Relaxed structures: Te

Biaxial strain was applied to pure Te in the (0001) plane. Positive strain is tensile. The atoms and the rest of the lattice relaxed, so that the only stress is the imposed one.

Te (P3121), relaxed in PBE (VASP):
{"group": "P3_121", "cell": {"a": 4.51, "c": 5.961}, "sites": [["Te", "3a", 0, 0.2691, "2/3"]]}

Te (P3121), relaxed in PBEsol+D3(BJ) (SIESTA):
{"group": "P3_121", "cell": {"a": 4.261, "c": 5.948}, "sites": [["Te", "3a", 0, 0.2983, "2/3"]]}

Te (P3121), -2% biaxial strain in the (0001) plane, relaxed in PBE (VASP):
{"group": "P3_121", "cell": {"a": 4.42, "c": 6.037}, "sites": [["Te", "3a", 0, 0.2739, "2/3"]]}

Te (P3121), -2% biaxial strain in the (0001) plane, relaxed in PBEsol (GPAW):
{"group": "P3_121", "cell": {"a": 4.211, "c": 6.041}, "sites": [["Te", "3a", 0, 0.2885, "2/3"]]}

Te (P3121), -2% biaxial strain in the (0001) plane, relaxed in r2SCAN (our DFT code):
{"group": "P3_121", "cell": {"a": 4.53, "c": 5.973}, "sites": [["Te", "3a", 0, 0.258, "2/3"]]}

Te (P3121), -2% biaxial strain in the (0001) plane, relaxed in PBEsol+D3(BJ) (SIESTA):
{"group": "P3_121", "cell": {"a": 4.176, "c": 6.054}, "sites": [["Te", "3a", 0, 0.2999, "2/3"]]}

Te (P3121), -1% biaxial strain in the (0001) plane, relaxed in PBE (VASP):
{"group": "P3_121", "cell": {"a": 4.465, "c": 5.998}, "sites": [["Te", "3a", 0, 0.2716, "2/3"]]}

Te (P3121), -1% biaxial strain in the (0001) plane, relaxed in PBEsol (GPAW):
{"group": "P3_121", "cell": {"a": 4.254, "c": 5.995}, "sites": [["Te", "3a", 0, 0.2867, "2/3"]]}

Te (P3121), -1% biaxial strain in the (0001) plane, relaxed in r2SCAN (our DFT code):
{"group": "P3_121", "cell": {"a": 4.576, "c": 5.938}, "sites": [["Te", "3a", 0, 0.2557, "2/3"]]}

Te (P3121), -1% biaxial strain in the (0001) plane, relaxed in PBEsol+D3(BJ) (SIESTA):
{"group": "P3_121", "cell": {"a": 4.219, "c": 6.0}, "sites": [["Te", "3a", 0, 0.2988, "2/3"]]}

Te (P3121), +1% biaxial strain in the (0001) plane, relaxed in PBE (VASP):
{"group": "P3_121", "cell": {"a": 4.556, "c": 5.924}, "sites": [["Te", "3a", 0, 0.2667, "2/3"]]}

Te (P3121), +1% biaxial strain in the (0001) plane, relaxed in PBEsol (GPAW):
{"group": "P3_121", "cell": {"a": 4.34, "c": 5.905}, "sites": [["Te", "3a", 0, 0.2831, "2/3"]]}

Te (P3121), +1% biaxial strain in the (0001) plane, relaxed in r2SCAN (our DFT code):
{"group": "P3_121", "cell": {"a": 4.669, "c": 5.873}, "sites": [["Te", "3a", 0, 0.2512, "2/3"]]}

Te (P3121), +1% biaxial strain in the (0001) plane, relaxed in PBEsol+D3(BJ) (SIESTA):
{"group": "P3_121", "cell": {"a": 4.304, "c": 5.894}, "sites": [["Te", "3a", 0, 0.2969, "2/3"]]}

Te (P3121), +2% biaxial strain in the (0001) plane, relaxed in PBE (VASP):
{"group": "P3_121", "cell": {"a": 4.601, "c": 5.889}, "sites": [["Te", "3a", 0, 0.2642, "2/3"]]}

Te (P3121), +2% biaxial strain in the (0001) plane, relaxed in PBEsol (GPAW):
{"group": "P3_121", "cell": {"a": 4.383, "c": 5.861}, "sites": [["Te", "3a", 0, 0.2811, "2/3"]]}

Te (P3121), +2% biaxial strain in the (0001) plane, relaxed in r2SCAN (our DFT code):
{"group": "P3_121", "cell": {"a": 4.715, "c": 5.842}, "sites": [["Te", "3a", 0, 0.249, "2/3"]]}

Te (P3121), +2% biaxial strain in the (0001) plane, relaxed in PBEsol+D3(BJ) (SIESTA):
{"group": "P3_121", "cell": {"a": 4.346, "c": 5.838}, "sites": [["Te", "3a", 0, 0.2959, "2/3"]]}

Te (P3121), +2% biaxial strain in the (0001) plane, other dimensions held, relaxed in PBE (VASP):
{"group": "P3_121", "cell": {"a": 4.601, "c": 5.96}, "sites": [["Te", "3a", 0, 0.2615, "2/3"]]}

Te (P3121), +2% biaxial strain in the (0001) plane, other dimensions held, relaxed in PBEsol (GPAW):
{"group": "P3_121", "cell": {"a": 4.383, "c": 5.95}, "sites": [["Te", "3a", 0, 0.2776, "2/3"]]}

Te (P3121), +2% biaxial strain in the (0001) plane, other dimensions held, relaxed in r2SCAN (our DFT code):
{"group": "P3_121", "cell": {"a": 4.715, "c": 5.905}, "sites": [["Te", "3a", 0, 0.2471, "2/3"]]}

Te (P3121), +2% biaxial strain in the (0001) plane, other dimensions held, relaxed in PBEsol+D3(BJ) (SIESTA):
{"group": "P3_121", "cell": {"a": 4.346, "c": 5.948}, "sites": [["Te", "3a", 0, 0.2931, "2/3"]]}
